Relaxed structures: ScMnSi

In ScMnSi, a fraction x of the Si atoms was replaced by Ge. Every composition used one cell of 12 atoms with 4 of these sites, and the atoms and the lattice relaxed.

ScMnSi (Pnma), spin-polarized, relaxed in r2SCAN:
{"group": "Pnma", "cell": {"a": 6.717, "b": 3.851, "c": 7.77}, "sites": [["Mn", "4c", 0.1369, 0.25, 0.4417], ["Sc", "4c", 0.0321, 0.25, 0.828], ["Si", "4c", 0.2335, 0.75, 0.6297]]}

ScMnSi (Pnma), spin-polarized, relaxed in PBEsol:
{"group": "Pnma", "cell": {"a": 6.569, "b": 3.62, "c": 7.503}, "sites": [["Mn", "4c", 0.1367, 0.25, 0.4377], ["Sc", "4c", 0.0267, 0.25, 0.8224], ["Si", "4c", 0.2233, 0.75, 0.6225]]}

ScMnSi (Pnma), spin-polarized, relaxed in HSE06:
{"group": "Pnma", "cell": {"a": 6.756, "b": 3.915, "c": 7.939}, "sites": [["Mn", "4c", 0.1344, 0.25, 0.4434], ["Sc", "4c", 0.0363, 0.25, 0.8289], ["Si", "4c", 0.2443, 0.75, 0.633]]}

Sc4Mn4Si3Ge (Pm), spin-polarized, relaxed in PBEsol:
{"group": "Pm", "cell": {"a": 6.588, "b": 3.633, "c": 7.542, "beta": 90.35}, "sites": [["Ge", "1b", 0.7717, 0.5, 0.6243], ["Mn", "1a", 0.3642, 0, 0.0623], ["Mn", "1a", 0.8689, 0, 0.4333], ["Mn", "1b", 0.14, 0.5, 0.5605], ["Mn", "1b", 0.6339, 0.5, 0.9425], ["Sc", "1a", 0.4669, 0, 0.6784], ["Sc", "1a", 0.9737, 0, 0.8242], ["Sc", "1b", 0.0282, 0.5, 0.1764], ["Sc", "1b", 0.5266, 0.5, 0.3203], ["Si", "1a", 0.2258, 0, 0.376], ["Si", "1a", 0.7244, 0, 0.1234], ["Si", "1b", 0.2756, 0.5, 0.8782]]}

Sc4Mn4Si3Ge (Pm), spin-polarized, relaxed in HSE06:
{"group": "Pm", "cell": {"a": 6.776, "b": 3.927, "c": 7.97, "beta": 90.17}, "sites": [["Ge", "1b", 0.7524, 0.5, 0.6339], ["Mn", "1a", 0.3659, 0, 0.0571], ["Mn", "1a", 0.8695, 0, 0.44], ["Mn", "1b", 0.1378, 0.5, 0.5559], ["Mn", "1b", 0.6325, 0.5, 0.9466], ["Sc", "1a", 0.4587, 0, 0.6732], ["Sc", "1a", 0.9643, 0, 0.8304], ["Sc", "1b", 0.0367, 0.5, 0.1698], ["Sc", "1b", 0.5352, 0.5, 0.3265], ["Si", "1a", 0.2464, 0, 0.3666], ["Si", "1a", 0.745, 0, 0.1323], ["Si", "1b", 0.2557, 0.5, 0.8677]]}

Sc2Mn2SiGe (Pmn21), spin-polarized, not the ground state, relaxed in PBEsol:
{"group": "Pmn2_1", "cell": {"a": 3.648, "b": 6.612, "c": 7.578}, "sites": [["Ge", "2a", 0, 0.0206, 0.1251], ["Mn", "2a", 0, 0.3895, 0.0605], ["Mn", "2a", 0, 0.8776, 0.4383], ["Sc", "2a", 0, 0.2844, 0.6773], ["Sc", "2a", 0, 0.7758, 0.8221], ["Si", "2a", 0, 0.5228, 0.3767]]}

Sc2Mn2SiGe (Pmn21), spin-polarized, not the ground state, relaxed in HSE06:
{"group": "Pmn2_1", "cell": {"a": 3.936, "b": 6.805, "c": 7.994}, "sites": [["Ge", "2a", 0, 0.0024, 0.1338], ["Mn", "2a", 0, 0.3881, 0.0561], ["Mn", "2a", 0, 0.8782, 0.4434], ["Sc", "2a", 0, 0.2917, 0.6714], ["Sc", "2a", 0, 0.7834, 0.8286], ["Si", "2a", 0, 0.5042, 0.3668]]}

Sc4Mn4SiGe3 (Pm), spin-polarized, not the ground state, relaxed in PBEsol:
{"group": "Pm", "cell": {"a": 6.577, "b": 3.773, "c": 7.54, "beta": 90.34}, "sites": [["Ge", "1a", 0.2317, 0, 0.3743], ["Ge", "1a", 0.7295, 0, 0.1242], ["Ge", "1b", 0.7692, 0.5, 0.6267], ["Mn", "1a", 0.3599, 0, 0.0527], ["Mn", "1a", 0.8656, 0, 0.4429], ["Mn", "1b", 0.1374, 0.5, 0.5629], ["Mn", "1b", 0.6299, 0.5, 0.9406], ["Sc", "1a", 0.4688, 0, 0.6815], ["Sc", "1a", 0.9758, 0, 0.8216], ["Sc", "1b", 0.0307, 0.5, 0.177], ["Sc", "1b", 0.529, 0.5, 0.3195], ["Si", "1b", 0.2725, 0.5, 0.8761]]}

Sc4Mn4SiGe3 (Pm), spin-polarized, not the ground state, relaxed in HSE06:
{"group": "Pm", "cell": {"a": 6.81, "b": 3.954, "c": 8.032, "beta": 90.18}, "sites": [["Ge", "1a", 0.25, 0, 0.3658], ["Ge", "1a", 0.7481, 0, 0.1327], ["Ge", "1b", 0.7494, 0.5, 0.6345], ["Mn", "1a", 0.3635, 0, 0.0526], ["Mn", "1a", 0.8675, 0, 0.4443], ["Mn", "1b", 0.1338, 0.5, 0.5593], ["Mn", "1b", 0.6279, 0.5, 0.9431], ["Sc", "1a", 0.459, 0, 0.6746], ["Sc", "1a", 0.966, 0, 0.8299], ["Sc", "1b", 0.0415, 0.5, 0.1699], ["Sc", "1b", 0.5397, 0.5, 0.3257], ["Si", "1b", 0.2534, 0.5, 0.8675]]}

ScMnGe (Pnma), spin-polarized, not the ground state, relaxed in PBEsol:
{"group": "Pnma", "cell": {"a": 6.595, "b": 3.797, "c": 7.579}, "sites": [["Ge", "4c", 0.2328, 0.75, 0.6261], ["Mn", "4c", 0.134, 0.25, 0.4428], ["Sc", "4c", 0.0308, 0.25, 0.8207]]}

ScMnGe (Pnma), spin-polarized, not the ground state, relaxed in HSE06:
{"group": "Pnma", "cell": {"a": 6.824, "b": 3.97, "c": 8.065}, "sites": [["Ge", "4c", 0.2494, 0.25, 0.1337], ["Mn", "4c", 0.1322, 0.25, 0.4441], ["Sc", "4c", 0.04, 0.25, 0.8276]]}
